Crystal record: HfZrSn2Se4Te4 (C2/m)

HfZrSn2Se4Te4 was derived from HfSnSe2Te2 (P-3m1; itself made from HfSe2 by substitution) by replacing 50% of the Hf by Zr in an ordered pattern.

How was it computed?
The DFT code relaxed the cell in r2SCAN+D3(BJ), with the DFT code's soft PAW datasets, plane waves to 500 eV, Gaussian smearing of 0.1 eV. A copy was also relaxed with the hybrid HSE06+D3(BJ) and rVV10.

Computing times, on virtual CPUs of a shared AMD EPYC server
Method | k-points | One run
r2SCAN+D3(BJ) | 8×8×8 | 1.9 min on 4 CPUs
rVV10 | 8×8×8 | 3 min on 2 CPUs
r2SCAN | 8×8×8 | 2.8 min on 4 CPUs
HISS | 8×8×8 | 2.8 min on 16 CPUs
HSE06+D3(BJ) | 8×8×8 | 2.8 min on 16 CPUs
One run is the wall time to compute the 12-atom cell from scratch, at fixed geometry with those k-points, plus any analysis of its bands, orbitals and charges, which differs between methods.

HSE06+D3(BJ): In tests on layered crystals, this functional made a layer's own lattice about 1% too small, and put the layers about 3% too close. HSE06+D3(BJ) tends to make a metal's bands too wide and its moments too large, so a GGA is often nearer to measurement. The density of states is a broadened average over interpolated bands, and can be 20% or more from the value at the Fermi level itself.

What does the calculation predict?
Property | Method and value
Formation energy (eV/atom) | r2SCAN+D3(BJ) gives −0.728, HSE06+D3(BJ) gives −0.728, rVV10 gives −0.554
Volume per atom (Å³) | r2SCAN+D3(BJ) gives 28.37, HSE06+D3(BJ) gives 26.22, rVV10 gives 29.15
Bulk modulus (GPa) | rVV10 gives 32
Density of states within 0.4 eV of E_F (states/eV per atom) | r2SCAN+D3(BJ) gives 0.17, HSE06+D3(BJ) gives 0.13, rVV10 gives 0.25

It has no band gap in r2SCAN+D3(BJ). It has none in HISS or HSE06+D3(BJ) either.

What is known of its stability?
At 0 K, r2SCAN+D3(BJ) finds no imaginary vibration at the zone centre.

Where are the atoms?
The crystal is monoclinic (C2/m). Its primitive cell in extended XYZ format, in Å:
12
Lattice="0 -3.3737 -1.9478 -0.0019 -3.3755 5.8466 -12.9414 3.3729 -1.9463" pbc="T T T"
Se -8.026 -2.251 3.898
Se -8.025 -2.25 0.001
Se -4.917 -1.126 -1.946
Se -4.918 -1.127 1.952
Sn -6.472 -3.375 1.951
Sn -6.471 -0.001 0.002
Te -11.153 -1.134 -1.932
Te -11.144 -1.119 1.938
Te -1.791 -2.243 3.884
Te -1.799 -2.258 0.015
Zr 0 0 0
Hf -0.001 -3.375 1.949